Relaxed structures: H8CdCuO4Cl4

In H8CdCuO4Cl4, one Cl atom in 12 (2-fold site) was replaced by F, S or Br. All runs used one cell of 54 atoms, in which the atoms and the lattice relaxed.

H8CdCuO4Cl4 (P-1), spin-polarized, relaxed in PBEsol:
{"group": "P-1", "cell": {"a": 3.985, "b": 6.979, "c": 8.427, "alpha": 93.44, "beta": 96.61, "gamma": 105.48}, "sites": [["Cd", "1f", 0.5, 0, 0.5], ["Cl", "2i", 0.1165, 0.257, 0.4916], ["Cl", "2i", 0.4285, 0.9491, 0.1858], ["Cu", "1a", 0, 0, 0], ["H", "2i", 0.0686, 0.5921, 0.829], ["H", "2i", 0.1655, 0.3566, 0.9528], ["H", "2i", 0.1846, 0.4402, 0.7041], ["H", "2i", 0.4005, 0.3451, 0.1192], ["O", "2i", 0.1554, 0.2859, 0.0559], ["O", "2i", 0.2307, 0.5068, 0.8159]]}

H8CdCuO4Cl4 (P-1), spin-polarized, relaxed in r2SCAN:
{"group": "P-1", "cell": {"a": 3.907, "b": 7.061, "c": 8.673, "alpha": 88.02, "beta": 82.21, "gamma": 74.62}, "sites": [["Cd", "1f", 0.5, 0, 0.5], ["Cl", "2i", 0.1262, 0.7415, 0.5261], ["Cl", "2i", 0.4326, 0.0531, 0.8063], ["Cu", "1a", 0, 0, 0], ["H", "2i", 0.1079, 0.4086, 0.2454], ["H", "2i", 0.1517, 0.6431, 0.0555], ["H", "2i", 0.2704, 0.566, 0.3008], ["H", "2i", 0.3561, 0.6655, 0.8887], ["O", "2i", 0.1323, 0.7207, 0.9582], ["O", "2i", 0.2628, 0.4923, 0.2089]]}

F substituting for Cl (2-fold site) in H8CdCuO4Cl4 (P-1), 1 in 12, spin-polarized, relaxed in PBEsol:
54
Lattice="5.857 6.7591 -0.3699 6.0991 -6.7312 0.2807 -5.0911 0.3138 -8.161" pbc="T T T"
Cu -4.986 0.309 -8.087
Cu -1.116 0.341 -8.145
H 0.867 4.638 -8.033
O 2.92 2.205 -7.948
H 2.934 -2.083 -7.764
O -1.109 2.245 -7.778
H -1.092 -2.078 -7.645
O 0.988 -4.518 -7.479
H 2.126 2.574 -7.426
H -1.913 2.638 -7.277
H 0.193 -4.156 -6.952
H 0.166 2.999 -6.936
H 4.108 3.004 -6.921
O 0.994 3.556 -6.872
Cl 5.221 -0.068 -6.791
Cl 1.316 -0.07 -6.698
H 2.235 -3.709 -6.603
Cl -2.713 -0.064 -6.557
O -0.951 -3.166 -6.459
O 3.048 -3.13 -6.548
H 1.058 3.968 -5.965
H 4.932 3.987 -5.914
H 3.105 -2.708 -5.644
Cl 3.405 1.914 -4.318
Cl 7.387 1.898 -4.325
Cd 5.38 0.169 -4.181
Cl -0.64 1.869 -4.165
Cd 1.391 0.183 -4.113
Cl 3.39 -1.553 -3.963
Cl 7.359 -1.568 -3.984
Cd 9.338 0.176 -3.937
Cl -0.611 -1.543 -3.824
H 3.802 3.071 -2.623
H 5.839 -3.658 -2.264
H 1.904 -3.63 -2.344
O 7.85 3.522 -1.8
F 9.126 0.309 -1.697
O 3.872 3.492 -1.72
H 4.685 4.066 -1.675
Cl 5.55 0.441 -1.598
Cl 1.648 0.464 -1.538
O 5.923 -3.241 -1.358
H 2.801 -2.657 -1.374
H 6.754 -2.683 -1.312
H 6.735 4.498 -1.269
H 8.822 -2.278 -0.996
H 4.812 -2.247 -0.861
H 7.999 2.427 -0.658
O 5.944 4.87 -0.74
O 8.009 -1.905 -0.499
H 3.982 2.435 -0.506
O 4.002 -1.872 -0.362
H 6.055 -4.304 -0.199
Cu 7.967 0.003 -0.19

S substituting for Cl (2-fold site) in H8CdCuO4Cl4 (P-1), 1 in 12, spin-polarized, relaxed in PBEsol:
54
Lattice="5.847 6.76 -0.3982 6.0529 -6.7109 0.1449 -4.9507 0.2362 -8.1631" pbc="T T T"
Cu -0.973 0.244 -8.184
H 0.876 4.621 -8.105
H 3.026 -2.124 -7.881
O 2.966 2.216 -7.932
O -1.012 2.146 -7.838
H -0.943 -2.177 -7.738
O 1.087 -4.564 -7.635
H 2.162 2.562 -7.412
H -1.801 2.526 -7.308
H 0.292 -4.185 -7.106
H 4.202 2.963 -7.055
H 0.218 2.975 -6.974
O 1.023 3.564 -6.918
Cl 1.402 -0.159 -6.768
Cl 5.338 -0.144 -6.816
H 2.336 -3.779 -6.706
O 3.146 -3.201 -6.654
O -0.816 -3.24 -6.573
Cl -2.593 -0.17 -6.6
H 1.087 3.965 -6.006
H -0.748 -2.845 -5.657
H 3.214 -2.795 -5.744
Cl 7.504 1.834 -4.363
Cl 3.505 1.853 -4.393
Cd 3.445 6.753 -4.357
Cl -0.466 1.823 -4.273
Cd 1.519 0.113 -4.204
Cd 5.494 0.136 -4.205
Cl 7.436 -1.634 -4.119
Cl -0.396 -1.711 -3.953
Cl 3.515 -1.609 -4.032
H 3.724 2.998 -2.692
H 5.832 -3.645 -2.432
H 1.862 -3.607 -2.341
O 3.782 3.429 -1.791
O 7.747 3.577 -1.836
S 9.674 0.532 -1.672
H 4.595 4.004 -1.747
Cl 1.584 0.401 -1.587
Cl 5.573 0.444 -1.635
O 5.89 -3.218 -1.531
H 6.705 -2.642 -1.48
H 2.72 -2.617 -1.36
H 6.601 4.532 -1.356
H 8.732 -2.277 -1.136
H 4.763 -2.241 -0.991
O 5.787 4.882 -0.84
O 7.965 -1.863 -0.606
H 3.908 2.407 -0.569
H 7.889 2.516 -0.637
O 3.978 -1.877 -0.449
Cu 11.733 0.089 -0.388
H 6.019 -4.258 -0.345
Cu 8 0.065 -0.232

S substituting for Cl (2-fold site) in H8CdCuO4Cl4 (P-1), 1 in 12, spin-polarized, relaxed in r2SCAN:
54
Lattice="5.7773 6.8894 -0.029 5.9332 -6.799 -0.0034 -5.0285 -0.1071 -8.5105" pbc="T T T"
Cu -1.12 -0.091 -8.475
O 0.983 -4.991 -8.148
H 2.793 -2.468 -8.083
O -1.088 1.813 -8.138
O 2.816 1.887 -8.144
H 0.665 4.39 -8.1
H -1.123 -2.525 -8.036
H 0.291 -4.615 -7.553
H 2.096 2.222 -7.563
H -1.779 2.196 -7.547
Cl 1.233 -0.448 -6.906
Cl 5.133 -0.378 -6.87
Cl -2.698 -0.463 -6.83
O 1 3.371 -6.784
O -0.802 -3.559 -6.739
O 3.093 -3.501 -6.733
H 0.284 2.806 -6.453
H 4.234 2.765 -6.498
H 2.376 -4.072 -6.413
H 1.287 3.881 -6.003
H -0.549 -3.073 -5.932
H 3.369 -2.995 -5.947
Cl -0.587 1.704 -4.51
Cl 3.302 1.741 -4.521
Cl 7.234 1.774 -4.457
Cd 1.398 -0.041 -4.315
Cd 5.309 0.014 -4.244
Cd 3.294 6.779 -4.197
Cl 7.275 -1.766 -4.051
Cl -0.474 -1.863 -4.018
Cl 3.404 -1.772 -4.028
H 5.385 -3.839 -2.575
H 3.278 2.901 -2.588
H 7.231 3.067 -2.594
H 4.319 3.953 -2.188
H 2.436 -2.751 -2.051
H 6.366 -2.755 -2.1
O 5.65 -3.331 -1.786
O 3.587 3.428 -1.827
O 7.493 3.555 -1.79
Cl 1.548 0.353 -1.669
Cl 5.464 0.406 -1.642
S 9.474 0.504 -1.611
H 8.471 -2.261 -1.008
H 4.555 -2.239 -0.952
H 6.356 4.644 -1.018
H 5.974 -4.339 -0.467
H 3.901 2.435 -0.472
H 7.8 2.55 -0.451
O 3.858 -1.879 -0.357
O 7.797 -1.849 -0.418
O 5.646 5.012 -0.439
Cu 7.861 0.078 -0.074
Cu 11.608 0.126 -0.118

Br substituting for Cl (2-fold site) in H8CdCuO4Cl4 (P-1), 1 in 12, spin-polarized, relaxed in PBEsol:
54
Lattice="5.8575 6.7033 -0.4423 6.1369 -6.7106 0.2978 -5.0687 0.3686 -8.3723" pbc="T T T"
Cu -5.056 0.37 -8.365
Cu 2.887 0.366 -8.43
H 0.829 4.662 -8.277
O -1.102 2.254 -8.074
O 2.867 2.271 -8.078
H -1.013 -2.057 -7.91
H 2.984 -2.046 -7.917
O 1.07 -4.435 -7.698
H 2.071 2.654 -7.558
H -1.896 2.628 -7.548
H 0.259 -4.066 -7.193
H 4.149 3.031 -7.212
H 0.13 3.039 -7.147
O 0.944 3.611 -7.071
Cl -2.684 -0.05 -6.857
Cl 5.339 -0.03 -6.896
H 2.305 -3.662 -6.794
Cl 1.289 -0.053 -6.847
O -0.885 -3.11 -6.708
O 3.129 -3.1 -6.725
H 0.996 4.02 -6.159
H -0.821 -2.695 -5.801
H 3.19 -2.691 -5.814
Cl 7.457 1.918 -4.479
Cl -0.513 1.92 -4.389
Cl 3.467 1.909 -4.402
Cd -2.54 0.189 -4.279
Cd 5.461 0.19 -4.282
Cl 7.448 -1.541 -4.168
Cd 1.463 0.181 -4.234
Cl -0.546 -1.543 -4.1
Cl 3.458 -1.539 -4.104
H 7.744 3.045 -2.729
H 3.754 3.066 -2.686
H 5.919 -3.654 -2.349
O 3.812 3.468 -1.773
O 7.802 3.455 -1.82
Cl 5.611 0.389 -1.655
Br 9.665 0.453 -1.726
H 4.633 4.032 -1.697
Cl 1.607 0.391 -1.612
O 5.972 -3.253 -1.436
H 6.786 -2.68 -1.359
H 2.77 -2.691 -1.308
H 6.682 4.42 -1.312
H 8.82 -2.266 -0.955
H 4.833 -2.292 -0.944
O 5.884 4.8 -0.794
H 3.943 2.402 -0.586
H 7.917 2.404 -0.596
O 4.032 -1.918 -0.426
O 8.022 -1.901 -0.431
H 6.116 -4.305 -0.218
Cu 4.001 -0.014 -0.071
